Crystal record: NaMnVO4 (Pnma)

The starting structure is Materials Project mp-1193468.

VASP relaxed the atoms and the lattice in PBE+U, with PBE PAW potentials (O, Na_pv, V_pv, Mn_pv), a 520 eV cutoff, Gaussian smearing of 0.05 eV, U = 3.25 eV on V d, U = 3.9 eV on Mn d and 3×3×4 k-points along the computed cell's own vectors. r2SCAN was run once at that geometry, with no U, from the same starting spins. The spins are collinear and spin–orbit coupling is left out, so no moment has an orbital part. An atom's moment is the part within a sphere round it, so the atoms' moments needn't add up to the cell's. In a test, such moments on V to Ni lay typically 0.2 to 0.4 μB from measured ordered moments. In a test, a search of spin orders like the one below ended with antiparallel spins for three in four known antiferromagnets, and with parallel ones for seven in eight ferromagnets.

Computing times, on virtual CPUs of a shared Intel Xeon server
Method | k-points | Work | Runs | Total CPU time
PBE+U (VASP) | 3×3×4 | 1 cell of 28 atoms, relaxed | 6 | 2.7 h
r2SCAN (VASP) | 3×3×4 | 1 cell of 28 atoms, fixed geometry | 1 | 58 min
A total includes any relaxation, mostly from another method's geometry, and further runs for band edges, spin states, other properties or references, whose cells and meshes can differ.

The PBE+U formation energy is against the pure elements, each relaxed by the same method but with no U on V or Mn. It includes the fitted corrections of Wang et al. (2021) that the Materials Project uses: −0.687 eV for each O, −1.700 eV for each V and −1.668 eV for each Mn. In a test on known compounds, such values lay typically 0.05 eV per atom from measured enthalpies, and over 0.18 in one case of ten. It doesn't show whether the crystal is stable against other compounds.

The crystal is orthorhombic (Pnma). Its 28-atom cell in extended XYZ format, in Å:
28
Lattice="9.7208 0 0 0 6.9586 0 0 0 5.3884" pbc="T T T"
O 3.523 1.74 5.056
O 8.383 1.74 3.026
O 6.198 5.219 0.332
O 1.338 5.219 2.362
O 1.184 1.74 1.558
O 6.044 1.74 1.137
O 8.537 5.219 3.831
O 3.677 5.219 4.252
O 1.117 3.111 4.443
O 5.977 0.368 3.64
O 8.604 6.591 0.946
O 3.744 3.847 1.748
O 8.604 3.847 0.946
O 3.744 6.591 1.748
O 1.117 0.368 4.443
O 5.977 3.111 3.64
Na 1.449 5.219 5.307
Na 6.309 5.219 2.776
Na 8.272 1.74 0.082
Na 3.412 1.74 2.612
V 1.748 1.74 5.273
V 6.608 1.74 2.81
V 7.973 5.219 0.115
V 3.113 5.219 2.579
Mn 0 3.479 2.694
Mn 4.86 3.479 0
Mn 4.86 0 0
Mn 0 0 2.694

Spin moments in μB, in the same order of atoms:
PBE+U: 0.00 0.00 0.00 0.00 0.00 0.00 0.00 0.00 −0.01 −0.01 0.01 0.01 −0.01 −0.01 0.01 0.01 0.00 0.00 0.00 0.00 0.00 0.00 0.00 0.00 4.60 −4.60 4.60 −4.60
r2SCAN: 0.00 0.00 0.00 0.00 0.00 0.00 0.00 0.00 0.00 0.00 0.00 0.00 0.00 0.00 0.00 0.00 0.00 0.00 0.00 0.00 0.00 0.00 0.00 0.00 4.49 −4.49 4.49 −4.49

Net spin moment of the 28-atom cell: PBE+U gives 0.00 μB, r2SCAN gives 0.00 μB
Formation energy: PBE+U gives −2.314 eV/atom
Volume: PBE+U gives 13.02 Å³ per atom

In PBE+U the state given has antiparallel spins that cancel, and a gap at the computed k-points. Its spins started with sizes of 5 μB on Mn. The crystal was first relaxed from a start with parallel spins, and two other patterns of signs were then tried at that geometry. The lower lay 3 meV per atom of Mn below the first state, so it was relaxed in its turn and is the one given. The first had parallel spins, with a net moment of 20.00 μB for this cell. So small a difference leaves the true order open. The relaxation kept the symmetry of the atoms and their starting spins. Any distortions of under 0.02 Å were then averaged out.

The measured lattice constant a is 9.563 Å at 293 K (Yahia et al., 2010), while PBE+U gives 9.721 Å. The measured lattice constant b is 6.882 Å at 293 K (Yahia et al., 2010), while PBE+U gives 6.959 Å. The measured lattice constant c is 5.316 Å at 293 K (Yahia et al., 2010), while PBE+U gives 5.388 Å.